CsRb3Au2HCl (Pm)

CsRb3Au2HCl was built from Cs4Au2HCl (P2/m) by replacing 75% of the Cs by Rb in an ordered pattern.

How was it computed?
We optimised the atoms and lattice with plane-wave HSE06 in our DFT code, keeping the symmetry. We then ran MS2 (GPAW) on the result. For comparison we relaxed it with r2SCAN (our DFT code) and the machine-learned potential PET-OMat-S.

Computing times, on virtual CPUs of a shared AMD EPYC server
Method | k-points | One run
HSE06 (our DFT code) | 3×6×3 | 2.3 min on 2 CPUs
r2SCAN (our DFT code) | 3×6×3 | 79 s on 1 CPU
MS2 (GPAW) | 3×6×3 | not given
LMBJ (VASP) | 3×6×3 | not given
HISS (our DFT code) | 2×3×2 | 90 s on 1 CPU
PET-OMat-S | n/a | under 1 s on 1 CPU
One run is the wall time to compute the 8-atom cell from scratch, at fixed geometry with those k-points, plus any analysis of its bands, orbitals and charges, which differs between methods. Semilocal runs correct the energies, forces and stresses of HISS (our DFT code) for a coarse k-mesh, and a single run's time leaves them out.

Where are the atoms?
data_CsRb3Au2HCl
_symmetry_space_group_name_H-M 'Pm'
_symmetry_Int_Tables_number 6
_cell_length_a 8.364
_cell_length_b 4.775
_cell_length_c 8.551
_cell_angle_alpha 90
_cell_angle_beta 109.36
_cell_angle_gamma 90
loop_
_atom_site_label
_atom_site_fract_x
_atom_site_fract_y
_atom_site_fract_z
H1 0.9882 0.5 0.4956
Cl1 0.5035 0 0.4946
Cs1 0.2319 0 0.7241
Rb1 0.7708 0 0.2829
Rb2 0.2532 0.5 0.2677
Rb3 0.7481 0.5 0.7247
Au1 0.9933 0 0.0037
Au2 0.511 0.5 0.0067

What does the calculation predict?
Property | Method and value
Band gap (eV) | HSE06 gives 3.00, r2SCAN gives 2.53, MS2 gives 2.48
Formation energy (eV/atom) | HSE06 gives −0.647, r2SCAN gives −0.739, PET-OMat-S gives −0.694
Volume per atom (Å³) | HSE06 gives 40.28, r2SCAN gives 38.51, PET-OMat-S gives 40.45
Bulk modulus (GPa) | PET-OMat-S gives 10
Harmonic-mean electron mass (m_e) | r2SCAN gives 0.670
Shear modulus (GPa) | PET-OMat-S gives 5
Debye temperature from elasticity (K) | PET-OMat-S gives 110

In HSE06 the gap is direct.

What is known of its stability?
At 0 K, HSE06 finds no imaginary vibration at the zone centre, though PBEsol in our DFT code finds a vibration that is very soft or unstable.